Mo15Co (Pm-3m)

The starting structure is that of Fe15Co (Pm-3m), with Fe replaced by Mo.

The geometry is from PBEsol (VASP, 450 eV cutoff) under symmetry constraints. Values from the machine-learned potential SevenNet-0 follow a separate relaxation.

Computing times, on virtual CPUs of a shared Intel Xeon server
Method | k-points | One run
PBEsol (VASP) | 5×5×5 | 3.3 min on 4 CPUs
SevenNet-0 | n/a | under 1 s on 1 CPU
One run is the wall time to compute the 16-atom cell from scratch, at fixed geometry with those k-points, plus any analysis of its bands, orbitals and charges, which differs between methods.

The density of states is a broadened average over interpolated bands, and can be 20% or more from the value at the Fermi level itself. The spins were started parallel, and another order may lie lower. The k-mesh alone can make changes of about 3% in the density of states, so its trend here is hardly resolved.

data_Mo15Co
_symmetry_space_group_name_H-M 'Pm-3m'
_symmetry_Int_Tables_number 221
_cell_length_a 6.225
_cell_length_b 6.225
_cell_length_c 6.225
_cell_angle_alpha 90
_cell_angle_beta 90
_cell_angle_gamma 90
loop_
_atom_site_label
_atom_site_fract_x
_atom_site_fract_y
_atom_site_fract_z
Co1 0 0 0
Mo1 0.5 0.5 0.5
Mo2 0 0.5 0.5
Mo3 0 0 0.5
Mo4 0.2501 0.2501 0.2501

Formation energy (eV/atom): PBEsol gives 0.058, SevenNet-0 gives 0.004
Spin moment per atom (μB): PBEsol gives 0.09
Volume per atom (Å³): PBEsol gives 15.08, SevenNet-0 gives 15.62
Density of states within 0.4 eV of E_F (states/eV per atom): PBEsol gives 0.80

It has no band gap in PBEsol, and the states at the Fermi level are mainly Mo d.

At 0 K, SevenNet-0 finds it unstable, with imaginary vibration at the zone centre (down to 67i cm⁻¹). In PBEsol it is unstable against its elements.